Computed properties of Al2Sn2SeS3 (Fmm2)

This crystal was derived from AlSnS2 (I4/mcm) by replacing 25% of the S by Se in an ordered pattern.

Our DFT code relaxed the cell in r2SCAN, with our DFT code's soft PAW datasets, plane waves to 500 eV, Gaussian smearing of 0.1 eV. A copy was also relaxed with PBEsol (our DFT code) and the machine-learned potential MACE-MPA-0.

Computing times, on virtual CPUs of a shared AMD EPYC server
Method | k-points | One run
r2SCAN (our DFT code) | 7×7×7 | 1.9 min on 1 CPU
PBEsol (our DFT code) | 7×7×7 | 62 s on 1 CPU
revTPSS (VASP) | 7×7×7 | not given
TM (VASP) | 7×7×7 | not given
HSE06 (our DFT code) | 6×6×6 | 74 s on 6 CPUs
MACE-MPA-0 | n/a | under 1 s on 1 CPU
One run is the wall time to compute the 8-atom cell from scratch, at fixed geometry with those k-points, plus any analysis of its bands, orbitals and charges, which differs between methods.

The formation energy's elemental references include the S8 molecule. The density of states is a broadened average over interpolated bands, and can be 20% or more from the value at the Fermi level itself.

The crystal is orthorhombic (Fmm2). Its primitive cell in extended XYZ format, in Å:
8
Lattice="-4.1282 4.1282 3.0613 4.1282 -4.1282 3.0613 3.8708 3.8708 -3.0613" pbc="T T T"
Al 3.971 -0.157 1.549
Al -0.157 3.971 1.512
Se 5.284 1.156 0
S -1.327 2.801 3.061
S 2.759 1.045 3.061
S 1.045 2.759 0
Sn 0.011 0.026 3.061
Sn 0.026 0.011 0

Formation energy (eV/atom): r2SCAN gives −0.782, PBEsol gives −0.698, MACE-MPA-0 gives −0.716
Volume per atom (Å³): r2SCAN gives 24.46, PBEsol gives 23.55, MACE-MPA-0 gives 24.58
Bulk modulus (GPa): PBEsol gives 42, MACE-MPA-0 gives 33
Density of states within 0.4 eV of E_F (states/eV per atom): r2SCAN gives 0.27, PBEsol gives 0.28
Shear modulus (GPa): PBEsol gives 17, MACE-MPA-0 gives 18
Debye temperature from elasticity (K): PBEsol gives 239, MACE-MPA-0 gives 245

It has no band gap in r2SCAN, and the states at the Fermi level are mainly Sn p. It has none in HSE06 either.

At 0 K, r2SCAN finds no imaginary vibration at the zone centre, though MACE-MPA-0 finds it unstable, with imaginary vibration in a supercell of 64 atoms (down to 39i cm⁻¹).